Trigonal HgSnSe3 from first principles

HgSnSe3 was derived from HgSnTe3 (Cm; itself made from In2Se3 by substitution) by replacing Te by Se.

Structure relaxed by PBE+D3(BJ) in the program VASP. Also run on that structure: r2SCAN+D3(BJ) (VASP).

Computing times, on virtual CPUs of a shared server
Method | k-points | One run
PBE+D3(BJ) (VASP) | 11×11×4 | 83 s on 1 CPU
r2SCAN+D3(BJ) (VASP) | 11×11×4 | 3.6 min on 1 CPU
One run is the wall time to compute the 5-atom cell from scratch, at fixed geometry with those k-points, plus any analysis of its bands, orbitals and charges, which differs between methods.

The density of states is a broadened average over interpolated bands, and can be 20% or more from the value at the Fermi level itself.

Trigonal, P3m1 (No. 156), with a = 3.984 Å, c = 9.166 Å
Sn 1b (1/3, 2/3, 0.807)
Se 1a (0, 0, 0.990), 1b (1/3, 2/3, 0.352), 1c (2/3, 1/3, 0.642)
Hg 1c (2/3, 1/3, 0.209)

Property | PBE+D3(BJ) | r2SCAN+D3(BJ)
Formation energy (eV/atom) | −0.171 | n/a
Volume per atom (Å³) | 25.20 | n/a
Density of states at E_F (states/eV per atom) | 0.52 | 0.45

It has no band gap in PBE+D3(BJ), and the states at the Fermi level are mainly Se p.